Trigonal Cu2V3NbO8 from first principles

The starting structure is that of Li2V3NbO8 (R-3m), with Li replaced by Cu.

Method
VASP relaxed the atoms and the lattice in PBE+U, with PBE PAW potentials (O, V_pv, Cu, Nb_pv), a 520 eV cutoff, Gaussian smearing of 0.05 eV, U = 3.25 eV on V d and 5×5×5 k-points along the computed cell's own vectors. r2SCAN was run once at that geometry, with no U, from the same starting spins. The spins are collinear and spin–orbit coupling is left out, so no moment has an orbital part. An atom's moment is the part within a sphere round it, so the atoms' moments needn't add up to the cell's. In a test, such moments on V to Ni lay typically 0.2 to 0.4 μB from measured ordered moments. In a test, a search of spin orders like the one below ended with antiparallel spins for three in four known antiferromagnets, and with parallel ones for seven in eight ferromagnets.

Computing times, on virtual CPUs of a shared Intel Xeon server
Method | k-points | Work | Runs | Total CPU time
PBE+U (VASP) | 5×5×5 | 1 cell of 28 atoms, relaxed | 8 | 4.9 h
r2SCAN (VASP) | 5×5×5 | 1 cell of 28 atoms, fixed geometry | 1 | 2 h
A total includes any relaxation, mostly from another method's geometry, and further runs for band edges, spin states, other properties or references, whose cells and meshes can differ.

The PBE+U formation energy is against the pure elements, each relaxed by the same method but with no U on V. It includes the fitted corrections of Wang et al. (2021) that the Materials Project uses: −0.687 eV for each O and −1.700 eV for each V. In a test on known compounds, such values lay typically 0.05 eV per atom from measured enthalpies, and over 0.18 in one case of ten. It doesn't show whether the crystal is stable against other compounds.

Structure
The crystal is trigonal (R-3m). Its 28-atom cell in JSON:
{"lattice_angstrom": [[-6.0976, 0.0, 0.0], [-3.0488, 5.2807, 0.0], [0.0, -3.5205, -10.0708]], "species": ["O", "O", "O", "O", "O", "O", "O", "O", "O", "O", "O", "O", "O", "O", "O", "O", "V", "V", "V", "V", "V", "V", "Cu", "Cu", "Cu", "Cu", "Nb", "Nb"], "fractional": [[0.367, 0.266, 0.899], [0.133, 0.734, 0.601], [0.1414, 0.7173, 0.1227], [0.5946, 0.2641, 0.1227], [0.1414, 0.2641, 0.1227], [0.3586, 0.7359, 0.3773], [0.9054, 0.7359, 0.3773], [0.3586, 0.2827, 0.3773], [0.867, 0.266, 0.399], [0.633, 0.734, 0.101], [0.6414, 0.7173, 0.6227], [0.0946, 0.2641, 0.6227], [0.6414, 0.2641, 0.6227], [0.8586, 0.7359, 0.8773], [0.4054, 0.7359, 0.8773], [0.8586, 0.2827, 0.8773], [0.0, 0.5, 0.5], [0.5, 0.5, 0.5], [0.0, 0.0, 0.5], [0.5, 0.5, 0.0], [0.0, 0.5, 0.0], [0.5, 0.0, 0.0], [0.4347, 0.1307, 0.696], [0.0653, 0.8693, 0.804], [0.9347, 0.1307, 0.196], [0.5653, 0.8693, 0.304], [0.25, 0.5, 0.25], [0.75, 0.5, 0.75]]}

Spin moments in μB, in the same order of atoms:
PBE+U: 0.04 −0.04 0.00 0.00 0.00 0.00 0.00 0.00 −0.04 0.04 0.00 0.00 0.00 0.00 0.00 0.00 1.88 1.88 1.88 −1.88 −1.88 −1.88 0.03 −0.03 −0.03 0.03 0.00 0.00
r2SCAN: 0.05 −0.05 −0.01 −0.01 −0.01 0.01 0.01 0.01 −0.05 0.05 0.01 0.01 0.01 −0.01 −0.01 −0.01 1.83 1.83 1.83 −1.83 −1.83 −1.83 0.04 −0.04 −0.04 0.04 0.00 0.00

Results
Net spin moment of the 28-atom cell: PBE+U gives 0.00 μB, r2SCAN gives 0.00 μB
Formation energy: PBE+U gives −2.181 eV/atom
Volume: PBE+U gives 11.58 Å³ per atom

In PBE+U the state given has antiparallel spins that cancel, and a gap at the computed k-points. Its spins started with sizes of 3 μB on V. The cell was doubled to hold this order. The crystal was first relaxed from a start with parallel spins, and two other patterns of signs were then tried at that geometry. The lower lay 1 meV per atom of V below the first state, so it was relaxed in its turn and is the one given. The first had parallel spins, with a net moment of 12.00 μB for this cell. So small a difference leaves the true order open. The relaxation kept the symmetry of the atoms and their starting spins. Any distortions of under 0.02 Å were then averaged out.